Computed properties of Mg3Cd2ZnTe6 (P-4m2)

The starting structure is that of MgCdTe2 (P-4m2), with 1/3 of the Cd replaced by Zn in one ordered arrangement.

Method
VASP relaxed the cell in HSE06, with PBE PAW potentials (Mg, Zn, Cd, Te_GW), a 450 eV cutoff, Gaussian smearing of 0.02 eV, 25% exact exchange screened at 0.2 1/Å, and energies, forces and stresses corrected to twice the k-points along each axis by r2SCAN's change. A copy was also relaxed with r2SCAN (VASP).

Computing times, on virtual CPUs of a shared AMD EPYC server
Method | k-points | One run
HSE06 (VASP) | 4×4×1 | not given
r2SCAN (VASP) | 6×6×1 | not given
GLLB-SC (GPAW) | 6×6×1 | 1.9 min on 2 CPUs
HSE12s (VASP) | 3×3×1 | not given
One run is the wall time to compute the 12-atom cell from scratch, at fixed geometry with those k-points, plus any analysis of its bands, orbitals and charges, which differs between methods. Semilocal runs correct the energies, forces and stresses of HSE06 (VASP) for a coarse k-mesh, and a single run's time leaves them out.

Spin-orbit coupling is left out of the properties listed below, though the crystal holds Te. The HSE06 k-mesh is coarse, which can put its gap about 0.05 eV off.

Structure
The crystal is tetragonal (P-4m2). Its primitive cell in JSON:
{"lattice_angstrom": [[0.0, 4.5499, 0.0], [0.0, 0.0, 4.5499], [19.358, 0.0, 0.0]], "species": ["Mg", "Mg", "Mg", "Zn", "Cd", "Cd", "Te", "Te", "Te", "Te", "Te", "Te"], "fractional": [[0.5, 0.5, 0.0], [0.5, 0.5, 0.3408], [0.5, 0.5, 0.6592], [0.0, 0.0, 0.5], [0.0, 0.0, 0.8295], [0.0, 0.0, 0.1705], [0.0, 0.5, 0.9168], [0.5, 0.0, 0.0832], [0.0, 0.5, 0.2577], [0.5, 0.0, 0.4246], [0.0, 0.5, 0.5754], [0.5, 0.0, 0.7423]]}

Properties
Band gap (eV): HSE06 gives 2.33, r2SCAN gives 2.00
Formation energy (eV/atom): HSE06 gives −0.806, r2SCAN gives −0.800
Volume per atom (Å³): HSE06 gives 33.40, r2SCAN gives 33.32

In HSE06 the gap is direct; the valence edge is mainly Te p; the conduction edge is mainly Te s and Cd s. LDA in the program Quantum ESPRESSO disagrees on the band gap, giving 1.24 eV. PBEsol in the program GPAW disagrees on the formation energy, giving −0.591 eV/atom.

Stability
At 0 K, the machine-learned potential PET-OMAD-S finds no imaginary vibration in a supercell of 48 atoms.